Crystal record: BeInAlSe2S2 (C2)

This crystal was derived from BeGaAlSe4 (I-4) by replacing Ga by In, then replacing 50% of the Se by S in an ordered pattern.

Our DFT code relaxed the cell in r2SCAN, with our DFT code's soft PAW datasets, plane waves to 500 eV, Gaussian smearing of 0.02 eV. A copy was also relaxed with the hybrid HSE06 (VASP), PBEsol (our DFT code) and the machine-learned potential MACE-MPA-0.

Computing times, on virtual CPUs of a shared AMD EPYC server
Method | k-points | One run
r2SCAN (our DFT code) | 6×6×6 | 1.9 min on 1 CPU
PBEsol (our DFT code) | 6×6×6 | 64 s on 1 CPU
r2SCAN+rVV10 (our DFT code) | 6×6×6 | 66 s on 1 CPU
mBEEF (VASP) | 6×6×6 | not given
RS-DDH (our DFT code) | 4×4×4 | 1.7 min on 1 CPU
HSE06 (VASP) | 3×3×3 | not given
MACE-MPA-0 | n/a | under 1 s on 1 CPU
One run is the wall time to compute the 7-atom cell from scratch, at fixed geometry with those k-points, plus any analysis of its bands, orbitals and charges, which differs between methods. One run of RS-DDH (our DFT code) leaves out the run for its permittivity. Semilocal runs correct the energies, forces and stresses of HSE06 (VASP) for a coarse k-mesh, and a single run's time leaves them out.

The formation energy's elemental references include the S8 molecule. The HSE06 k-mesh is coarse, which can put its gap about 0.05 eV off.

The crystal is monoclinic (C2). Its primitive cell in extended XYZ format, in Å:
7
Lattice="2.7897 -2.8096 5.1902 -2.7897 2.8096 5.1902 -2.7104 -2.7302 -5.1902" pbc="T T T"
Be 0 0 10.311
Al 0.04 -2.77 2.664
In -2.75 0.04 2.623
S 1.418 -1.607 4.04
S -4.129 -1.123 -1.15
Se -1.468 -1.291 6.327
Se -1.242 -1.439 1.137

Be has 2 S at 2.12 and 2 Se at 2.25 Å; Al has 2 S at 2.27 and 2 Se at 2.40 Å; In has 2 S at 2.50 and 2 Se at 2.58 Å.

At 0 K, r2SCAN finds no imaginary vibration at the zone centre. Its r2SCAN energy of mixing from BeInAlSe4 and BeInAlS4 in the I-4 structure is +5 meV/atom.

Property | r2SCAN | HSE06 | PBEsol | MACE-MPA-0
Band gap (eV) | 2.23 | 2.77 | 1.71 | n/a
Formation energy (eV/atom) | −0.982 | −0.929 | −0.801 | −0.795
Volume per atom (Å³) | 22.59 | 22.52 | 22.01 | 23.23
Mean static permittivity | 8.7 | n/a | 9.6 | n/a
Bulk modulus (GPa) | n/a | n/a | 48 | 47
Harmonic-mean electron mass (m_e) | 0.248 | 0.240 | 0.218 | n/a

In r2SCAN the gap is direct; the valence edge is mainly Se p.